Crystal record: RuRhCoAl3 (Amm2)

The starting structure is that of RhAl (Pm-3m), with 1/3 of the Rh replaced by Ru and 1/3 of the Rh replaced by Co in one ordered arrangement.

The geometry is from PBEsol (420 eV cutoff) under symmetry constraints. Values from the machine-learned potential MACE-MPA-0 follow a separate relaxation.

Computing times, on virtual CPUs of a shared Intel Xeon (Granite Rapids) server
Method | k-points | One run
PBEsol | 13×10×10 | 2 min on 1 CPU
r2SCAN | 13×10×10 | 1.9 min on 2 CPUs
MACE-MPA-0 | n/a | under 1 s on 1 CPU
One run is the wall time to compute the 6-atom cell from scratch, at fixed geometry with those k-points, plus any analysis of its bands, orbitals and charges, which differs between methods.

The density of states is a broadened average over interpolated bands, and can be 20% or more from the value at the Fermi level itself. The properties listed below are for a state with no moment on Co.

Property | PBEsol | MACE-MPA-0
Formation energy (eV/atom) | −0.799 | −0.799
Volume per atom (Å³) | 12.56 | 12.98
Bulk modulus (GPa) | n/a | 194
Density of states at E_F (states/eV per atom) | 0.28 | n/a

It has no band gap in PBEsol, and the states at the Fermi level are mainly Co d and Ru d.

At 0 K, MACE-MPA-0 finds no imaginary vibration in a supercell of 12 atoms.

The crystal is orthorhombic, Amm2 (No. 38), with a = 2.950 Å, b = 4.130 Å, c = 12.374 Å. Its sites are Al 2a (0, 0, 0.9977), 2a (0, 0, 0.3386), 2a (0, 0, 0.6643); Co 2b (1/2, 0, 0.5020); Ru 2b (1/2, 0, 0.8339); Rh 2b (1/2, 0, 0.1634).